Monoclinic K2Na2Ag2SbBi from first principles

K2Na2Ag2SbBi was modelled from Na4Ag2SbBi (Amm2) by replacing 50% of the Na by K in an ordered pattern.

How was it computed?
VASP relaxed the cell in PBEsol, with PBE PAW potentials (Na_pv, K_sv, Ag, Sb, Bi_d), a 450 eV cutoff, Gaussian smearing of 0.02 eV. A copy was also relaxed with the hybrid HSE06 (VASP) and the machine-learned potential SevenNet-l3i5.

Computing times, on virtual CPUs of a shared Intel Xeon server
Method | k-points | One run
PBEsol (VASP) | 5×5×5 | not given
r2SCAN (GPAW) | 5×5×5 | 4.4 min on 8 CPUs
HSEsol (VASP) | 3×3×3 | not given
HSE06 (VASP) | 3×3×3 | not given
SevenNet-l3i5 | n/a | under 1 s on 1 CPU
One run is the wall time to compute the 8-atom cell from scratch, at fixed geometry with those k-points, plus any analysis of its bands, orbitals and charges, which differs between methods. Semilocal runs correct the energies, forces and stresses of HSE06 (VASP) for a coarse k-mesh, and a single run's time leaves them out.

Spin-orbit coupling is left out of the properties listed below, though the crystal holds Bi and Sb. The HSE06 k-mesh is coarse, which can put its gap about 0.05 eV off.

Where are the atoms?
The crystal is monoclinic (Pm). Its primitive cell in fractional coordinates:
a, b, c = 6.002, 6.449, 6.407 Å; α, β, γ = 102.3°, 90°, 90°
K 0 0.175 0.8245
K 0.5 0.4904 0.1331
Na 0 0.8302 0.1739
Na 0.5 0.1316 0.4808
Ag 0.2505 0.6566 0.6725
Ag 0.7495 0.6566 0.6725
Sb 0.5 0.9437 0.9358
Bi 0 0.3826 0.3737

What does the calculation predict?
Property | Method and value
Band gap (eV) | PBEsol gives 0.80, HSE06 gives 1.17
Formation energy (eV/atom) | PBEsol gives −0.296, HSE06 gives −0.384, SevenNet-l3i5 gives −0.343
Volume per atom (Å³) | PBEsol gives 30.29, HSE06 gives 31.78, SevenNet-l3i5 gives 31.92
Bulk modulus (GPa) | PBEsol gives 21, SevenNet-l3i5 gives 17
Harmonic-mean electron mass (m_e) | PBEsol gives 0.207

In PBEsol the gap is indirect; the valence edge is mainly Bi p and Sb p. Local-orbital LDA in the program SIESTA disagrees on the harmonic-mean electron mass, giving 0.311 m_e.

What is known of its stability?
At 0 K, PBEsol finds no imaginary vibration at the zone centre. Its PBEsol energy of mixing from Na4Ag2SbBi and K4Ag2SbBi in the Amm2 structure is +25 meV/atom.